Relaxed structures: Pd

The outermost plane of Pd on both faces of a (10-10) film of Pd was replaced by Co, Ru or Pt. The film has 4 atoms in its cell. They relaxed, at the in-plane lattice that an earlier step gave it.

A (10-10) film of Pd, about 9 Å thick, with Co for the outermost Pd, spin-polarized, relaxed in PBEsol (GPAW):
4
Lattice="-1.362 2.2842 0 -1.362 -2.2842 0 0 0 19.9621" pbc="T T F"
Co -1.362 -1.142 6.678
Pd -1.362 1.142 8.785
Pd -1.362 -1.142 11.177
Co -1.362 1.142 13.285

A (10-10) film of Pd, about 9 Å thick, with Ru for the outermost Pd, relaxed in PBEsol (GPAW):
4
Lattice="-1.362 2.2842 0 -1.362 -2.2842 0 0 0 19.9621" pbc="T T F"
Ru -1.362 -1.142 6.558
Pd -1.362 1.142 8.803
Pd -1.362 -1.142 11.159
Ru -1.362 1.142 13.405

A (10-10) film of Pd, about 9 Å thick, with Pt for the outermost Pd, relaxed in PBEsol (GPAW):
4
Lattice="-1.362 2.2842 0 -1.362 -2.2842 0 0 0 19.9621" pbc="T T F"
Pt -1.362 -1.142 6.492
Pd -1.362 1.142 8.838
Pd -1.362 -1.142 11.124
Pt -1.362 1.142 13.47
